Relaxed structures: NiSi2

In NiSi2, every Ni atom was replaced by Ti, Co or Ru. Each began in the structure of NiSi2, and the atoms and the lattice relaxed within its symmetry.

NiSi2 (Fm-3m), relaxed in LDA (GPAW):
{"group": "Fm-3m", "cell": {"a": 5.355}, "sites": [["Ni", "4a", 0, 0, 0], ["Si", "8c", 0.25, 0.25, 0.25]]}

TiSi2 (Fm-3m), unstable to distortion according to a learned potential, relaxed in LDA (GPAW):
{"group": "Fm-3m", "cell": {"a": 5.831}, "sites": [["Si", "8c", 0.25, 0.25, 0.25], ["Ti", "4a", 0, 0, 0]]}

RuSi2 (Fm-3m), unstable to distortion according to a learned potential, relaxed in LDA (GPAW):
{"group": "Fm-3m", "cell": {"a": 5.606}, "sites": [["Ru", "4a", 0, 0, 0], ["Si", "8c", 0.25, 0.25, 0.25]]}

RuSi2 (Fm-3m), held on the lattice of NiSi2, relaxed in LDA (GPAW):
{"group": "Fm-3m", "cell": {"a": 5.355}, "sites": [["Ru", "4a", 0, 0, 0], ["Si", "8c", 0.25, 0.25, 0.25]]}
